Relaxed structures: AgCuAu3Sn3

The amount of Cd in AgCuAu3Sn3 was varied, by putting it in place of one Au atom (site 3 of 3) in cells of 32 and 16 atoms. In each cell the atoms and the lattice relaxed.

Cd substituting for Au (site 3 of 3) in AgCuAu3Sn3 (Pm), 8.33% Cd, relaxed in PBE:
32
Lattice="-5.4261 0 -7.2639 5.6544 0 -7.3022 -5.5402 -8.775 0.0192" pbc="T T T"
Sn -4.116 -6.575 -11.945
Cu 0.16 0 -10.975
Cu -5.388 -4.453 -10.92
Au -2.561 -4.382 -10.921
Cu 0.152 -4.322 -10.94
Cd 3.053 0 -10.664
Ag -0.959 -6.5 -9.875
Ag -6.616 -6.611 -9.802
Ag -1.076 -2.164 -9.821
Sn -4.061 -4.361 -8.555
Sn 1.479 -4.414 -8.574
Sn -4.036 0 -8.553
Sn 1.132 0 -8.478
Au 2.883 -2.131 -7.464
Au -2.657 -6.644 -7.445
Au -8.189 -6.588 -7.261
Au 0.124 -6.609 -7.262
Au -2.648 -2.187 -7.28
Au -5.417 -6.47 -7.185
Au 0.123 -2.305 -7.204
Au -5.417 -2.166 -7.243
Sn -1.318 -4.457 -6.068
Sn -1.25 0 -6.05
Sn 4.232 0 -6.105
Sn -6.858 -4.318 -6.048
Sn -4.231 -2.2 -4.662
Sn -4.223 -6.553 -4.621
Sn 1.318 -2.222 -4.64
Au 2.854 0 -3.692
Au -2.676 -4.393 -3.638
Cu 0.082 0 -3.649
Ag -1.073 -2.275 -2.592

Cd substituting for Au (site 3 of 3) in AgCuAu3Sn3 (Pm), 16.7% Cd, relaxed in PBE:
16
Lattice="-5.5322 -4.3829 0.0569 5.5322 -4.3829 -0.0569 -0.1652 4.3829 7.3758" pbc="T T T"
Au 0.015 -6.653 0.089
Au 0.015 -2.113 0.089
Sn -1.395 -4.383 1.199
Sn 4.064 -4.383 1.191
Sn -4.392 -2.154 2.717
Sn 1.14 -2.229 2.66
Cu -0.052 0 3.635
Cu -0.095 -4.383 3.659
Au -2.792 0 3.696
Cd 2.783 0 3.863
Ag 4.314 -2.25 4.747
Ag -1.218 -2.133 4.804
Sn -4.327 0 6.075
Sn 0.935 0 6.153
Au -2.924 -2.22 7.243
Au 2.608 -2.163 7.186
